Relaxed structures: ScGaO3

In ScGaO3, every Ga atom was replaced by Al, Y or Bi. Each began in the structure of ScGaO3, and the atoms and the lattice relaxed within its symmetry.

ScAlO3 (R3c), held on the lattice of ScGaO3, relaxed in PBE (VASP):
{"group": "R3c", "cell": {"a": 5.23, "c": 13.96}, "sites": [["Al", "6a", 0, 0, 0.3529], ["O", "18b", 0.0552, 0.3481, 0.9189], ["Sc", "6a", 0, 0, 0.1405]]}
